Relaxed structures: ZrCo6Ge6

Biaxial strain was applied to ZrCo6Ge6 in the (11-20) plane. Positive strain is tensile. The atoms and the rest of the lattice relaxed, so that the only stress is the imposed one.

ZrCo6Ge6 (P6/mmm), relaxed in LDA (Quantum ESPRESSO):
{"group": "P6/mmm", "cell": {"a": 4.949, "c": 7.613}, "sites": [["Co", "6i", 0, 0.5, 0.2499], ["Ge", "2c", "1/3", "2/3", 0], ["Ge", "2d", "1/3", "2/3", 0.5], ["Ge", "2e", 0, 0, 0.3399], ["Zr", "1a", 0, 0, 0]]}

ZrCo6Ge6 (P6/mmm), -1.6% biaxial strain in the (11-20) plane, relaxed in LDA (Quantum ESPRESSO):
{"group": "Cmmm", "cell": {"a": 5.006, "b": 8.434, "c": 7.491}, "sites": [["Co", "4l", 0, 0.5, 0.2502], ["Co", "8m", 0.25, 0.25, 0.2497], ["Ge", "4i", 0, 0.3341, 0], ["Ge", "4j", 0, 0.3329, 0.5], ["Ge", "4k", 0, 0, 0.3403], ["Zr", "2a", 0, 0, 0]]}

ZrCo6Ge6 (P6/mmm), -0.8% biaxial strain in the (11-20) plane, relaxed in LDA (Quantum ESPRESSO):
{"group": "Cmmm", "cell": {"a": 4.977, "b": 8.503, "c": 7.552}, "sites": [["Co", "4l", 0, 0.5, 0.2501], ["Co", "8m", 0.25, 0.25, 0.2498], ["Ge", "4i", 0, 0.3338, 0], ["Ge", "4j", 0, 0.3332, 0.5], ["Ge", "4k", 0, 0, 0.3401], ["Zr", "2a", 0, 0, 0]]}

ZrCo6Ge6 (P6/mmm), +0.8% biaxial strain in the (11-20) plane, relaxed in LDA (Quantum ESPRESSO):
{"group": "Cmmm", "cell": {"a": 4.922, "b": 8.64, "c": 7.674}, "sites": [["Co", "4l", 0, 0.5, 0.2498], ["Co", "8m", 0.25, 0.25, 0.25], ["Ge", "4i", 0, 0.3329, 0], ["Ge", "4j", 0, 0.3334, 0.5], ["Ge", "4k", 0, 0, 0.3396], ["Zr", "2a", 0, 0, 0]]}

ZrCo6Ge6 (P6/mmm), +1.6% biaxial strain in the (11-20) plane, relaxed in LDA (Quantum ESPRESSO):
{"group": "Cmmm", "cell": {"a": 4.896, "b": 8.709, "c": 7.735}, "sites": [["Co", "4l", 0, 0.5, 0.2497], ["Co", "8m", 0.25, 0.25, 0.2501], ["Ge", "4i", 0, 0.3324, 0], ["Ge", "4j", 0, 0.3335, 0.5], ["Ge", "4k", 0, 0, 0.3393], ["Zr", "2a", 0, 0, 0]]}

ZrCo6Ge6 (P6/mmm), +1.6% biaxial strain in the (11-20) plane, other dimensions held, relaxed in LDA (Quantum ESPRESSO):
{"group": "Cmmm", "cell": {"a": 4.949, "b": 8.709, "c": 7.735}, "sites": [["Co", "4l", 0, 0.5, 0.2499], ["Co", "8m", 0.25, 0.25, 0.25], ["Ge", "4i", 0, 0.3328, 0], ["Ge", "4j", 0, 0.3333, 0.5], ["Ge", "4k", 0, 0, 0.3393], ["Zr", "2a", 0, 0, 0]]}
